Computed properties of FeAlGe (P42/mmc)

FeAlGe was derived from FeAlGe (P4/nmm; itself a constructed crystal) by relaxing it anew from a structure of space group P42/mmc.

Structure relaxed by r2SCAN in our DFT code. Also run on that structure: AM05 (VASP). Relaxed separately: PBEsol (our DFT code) and the machine-learned potential SevenNet-0.

Computing times, on virtual CPUs of a shared AMD EPYC server
Method | k-points | One run
r2SCAN (our DFT code) | 10×10×7 | 37 s on 1 CPU
PBEsol (our DFT code) | 10×10×7 | 25 s on 1 CPU
AM05 (VASP) | 10×10×7 | not given
r2SCAN+SOC (VASP) | 10×10×7 | not given
TPSS (VASP) | 10×10×7 | not given
SevenNet-0 | n/a | under 1 s on 1 CPU
PBEsol+DMFT (w2dynamics) | 8×8×6 | not given
One run is the wall time to compute the 6-atom cell from scratch, at fixed geometry with those k-points, plus any analysis of its bands, orbitals and charges, which differs between methods. DMFT's k-points and times are for primitive cells, which can have fewer atoms, and one run covers its bands and all the iterations of its loop.

The properties listed below are for a state with no moment on Fe. The density of states is a broadened average over interpolated bands, and can be 20% or more from the value at the Fermi level itself.

The crystal is tetragonal (P42/mmc). Its primitive cell in POSCAR format:
FeAlGe
1.0
4.0176 0 0
0 4.0176 0
0 0 5.3579
Al Fe Ge
2 2 2
Direct
0 0.5 0
0.5 0 0.5
0 0 0.25
0 0 0.75
0 0.5 0.5
0.5 0 0

At 0 K, PBEsol finds no imaginary vibration at the zone centre, though SevenNet-0 finds it unstable, with imaginary vibration at the zone centre (down to 90i cm⁻¹). In r2SCAN another structure, of space group P4/nmm, lies 93 meV/atom lower.

Formation energy (eV/atom): r2SCAN gives 0.024, PBEsol gives −0.219, SevenNet-0 gives −0.266
Volume per atom (Å³): r2SCAN gives 14.41, PBEsol gives 14.34, SevenNet-0 gives 14.55
Bulk modulus (GPa): r2SCAN gives 149, PBEsol gives 148
Density of states at E_F (states/eV per atom): r2SCAN gives 0.55, PBEsol gives 0.63, AM05 gives 0.64
Shear modulus (GPa): r2SCAN gives 88, PBEsol gives 86
Debye temperature from elasticity (K): r2SCAN gives 523, PBEsol gives 515
Highest phonon at Γ (cm⁻¹): PBEsol gives 412, SevenNet-0 gives 325

It has no band gap in r2SCAN, and the states at the Fermi level are mainly Fe d. Dynamical mean-field theory (PBEsol+DMFT in w2dynamics; U = 6.6 eV and J = 0.82 eV on Fe d) describes the paramagnet at 600 K. Such results depend on U and J. The paramagnet is a Fermi liquid. It has a mass enhancement of 1.3 and no large unscreened d moment.